Relaxed structures: RbKCdO2

Films of RbKCdO2 with (110) faces were cut to different thicknesses. Each has the bulk's composition, and bare surfaces. The in-plane lattice was held at the bulk's, and all atoms relaxed.

RbKCdO2 (I4mm), relaxed in PBEsol (GPAW):
{"group": "I4mm", "cell": {"a": 3.985, "c": 14.158}, "sites": [["Cd", "2a", 0, 0, 0.3297], ["K", "2a", 0, 0, 0.6595], ["O", "2a", 0, 0, 0.1922], ["O", "2a", 0, 0, 0.4672], ["Rb", "2a", 0, 0, 0.0004]]}

The (110) surface of RbKCdO2 (I4mm), 5.6 Å film, relaxed in HSE06 (VASP):
10
Lattice="7.7447 -0.0158 0 -2.1113 5.3305 0 0 0 15.8199" pbc="T T F"
Rb 6.644 2.631 6.373
Cd 2.265 0.897 6.524
O 0.431 0.171 6.566
O 4.099 1.624 6.597
K 3.58 4.501 6.592
K 4.636 1.836 9.228
O 3.043 4.289 9.223
O -0.625 2.836 9.254
Cd 1.209 3.562 9.296
Rb 5.588 5.297 9.447

The (110) surface of RbKCdO2 (I4mm), 5.6 Å film, relaxed in PBEsol (GPAW):
10
Lattice="7.619 -0.0132 0 -2.0755 5.24 0 0 0 15.8199" pbc="T T F"
Rb 6.552 2.595 6.374
O 0.413 0.164 6.616
Cd 2.227 0.882 6.611
O 4.042 1.601 6.631
K 3.51 4.421 6.594
K 4.547 1.801 9.226
O -0.625 2.784 9.204
Cd 1.19 3.502 9.209
O 3.005 4.221 9.189
Rb 5.515 5.215 9.446

The (110) surface of RbKCdO2 (I4mm), 5.6 Å film, relaxed in r2SCAN (VASP):
10
Lattice="7.722 0.0169 0 -2.0828 5.2585 0 0 0 15.8199" pbc="T T F"
Rb 6.638 2.629 6.358
O 0.423 0.167 6.601
Cd 2.261 0.896 6.599
O 4.101 1.624 6.618
K 3.588 4.463 6.585
K 4.629 1.833 9.234
O -0.619 2.797 9.219
Cd 1.22 3.525 9.221
O 3.059 4.253 9.202
Rb 5.596 5.258 9.462

The (110) surface of RbKCdO2 (I4mm), 8.5 Å film, relaxed in HSE06 (VASP):
15
Lattice="7.7447 -0.0158 0 -2.1113 5.3305 0 0 0 18.6397" pbc="T T F"
O 0.43 0.17 6.439
Cd 2.264 0.897 6.436
Rb 6.615 2.62 6.358
O 4.091 1.62 6.592
K 3.581 4.502 6.622
Rb 0.038 0.015 9.32
K 4.569 1.81 9.32
O -0.604 2.844 9.32
Cd 1.228 3.57 9.32
O 3.065 4.297 9.32
O 4.091 1.62 12.048
K 3.581 4.502 12.017
O 0.43 0.17 12.2
Cd 2.264 0.897 12.204
Rb 6.615 2.62 12.281

The (110) surface of RbKCdO2 (I4mm), 8.5 Å film, relaxed in PBEsol (GPAW):
15
Lattice="7.619 -0.0132 0 -2.0755 5.24 0 0 0 18.6397" pbc="T T F"
Rb 6.536 2.589 6.391
O 0.418 0.166 6.489
Cd 2.231 0.884 6.529
O 4.04 1.6 6.638
K 3.502 4.418 6.649
Rb 0.034 0.013 9.32
K 4.483 1.776 9.32
O -0.612 2.789 9.32
Cd 1.201 3.507 9.32
O 3.017 4.226 9.32
O 4.04 1.6 12.001
K 3.502 4.418 11.991
Cd 2.231 0.884 12.111
O 0.418 0.166 12.151
Rb 6.536 2.589 12.248

The (110) surface of RbKCdO2 (I4mm), 8.5 Å film, relaxed in r2SCAN (VASP):
15
Lattice="7.722 0.0169 0 -2.0828 5.2585 0 0 0 18.6397" pbc="T T F"
Rb 6.621 2.623 6.371
O 0.427 0.169 6.47
Cd 2.264 0.897 6.512
O 4.098 1.623 6.625
K 3.579 4.459 6.634
Rb 0.018 0.007 9.32
K 4.568 1.809 9.32
O -0.605 2.802 9.32
Cd 1.233 3.53 9.32
O 3.074 4.259 9.32
O 4.098 1.623 12.015
K 3.579 4.459 12.006
Cd 2.264 0.897 12.128
O 0.427 0.169 12.17
Rb 6.621 2.623 12.269

The (110) surface of RbKCdO2 (I4mm), 11.3 Å film, relaxed in HSE06 (VASP):
20
Lattice="7.7447 -0.0158 0 -2.1113 5.3305 0 0 0 21.4596" pbc="T T F"
Rb 6.601 2.615 6.327
O 0.412 0.163 6.423
Cd 2.245 0.889 6.442
O 4.072 1.613 6.611
K 3.579 4.501 6.608
O -0.589 2.85 9.219
Rb 0.019 0.008 9.323
K 4.579 1.814 9.324
Cd 1.243 3.576 9.251
O 3.074 4.301 9.312
O 4.13 1.636 12.148
Rb -1.036 2.673 12.137
K 3.523 4.479 12.136
O 0.467 0.185 12.241
Cd 2.298 0.91 12.209
O 3.016 4.278 14.848
K 4.635 1.836 14.852
O -0.644 2.828 15.037
Cd 1.19 3.555 15.018
Rb 5.545 5.28 15.133

The (110) surface of RbKCdO2 (I4mm), 11.3 Å film, relaxed in PBEsol (GPAW):
20
Lattice="7.619 -0.0132 0 -2.0755 5.24 0 0 0 21.4596" pbc="T T F"
Rb 6.523 2.584 6.374
O 0.404 0.16 6.501
Cd 2.216 0.878 6.561
O 4.025 1.594 6.68
K 3.506 4.42 6.658
O -0.596 2.795 9.225
Rb 0.027 0.011 9.35
Cd 1.216 3.513 9.259
O 3.028 4.231 9.328
K 4.484 1.776 9.35
O 4.066 1.611 12.131
Rb -1.01 2.631 12.11
K 3.446 4.396 12.109
O 0.442 0.175 12.235
Cd 2.254 0.893 12.2
K 4.543 1.8 14.802
O 2.987 4.214 14.779
Cd 1.178 3.498 14.899
O -0.634 2.78 14.958
Rb 5.485 5.204 15.086

The (110) surface of RbKCdO2 (I4mm), 11.3 Å film, relaxed in r2SCAN (VASP):
20
Lattice="7.722 0.0169 0 -2.0828 5.2585 0 0 0 21.4596" pbc="T T F"
Rb 6.607 2.617 6.344
O 0.41 0.163 6.484
Cd 2.246 0.89 6.546
K 3.582 4.46 6.641
O 4.08 1.616 6.666
O -0.588 2.809 9.214
Rb 0.012 0.005 9.346
K 4.572 1.811 9.347
Cd 1.248 3.536 9.255
O 3.085 4.264 9.329
O 4.127 1.634 12.131
Rb -1.029 2.634 12.114
K 3.53 4.44 12.113
O 0.454 0.18 12.246
Cd 2.29 0.907 12.205
K 4.623 1.831 14.818
O 3.039 4.245 14.794
Cd 1.205 3.519 14.914
O -0.631 2.792 14.976
Rb 5.565 5.246 15.116
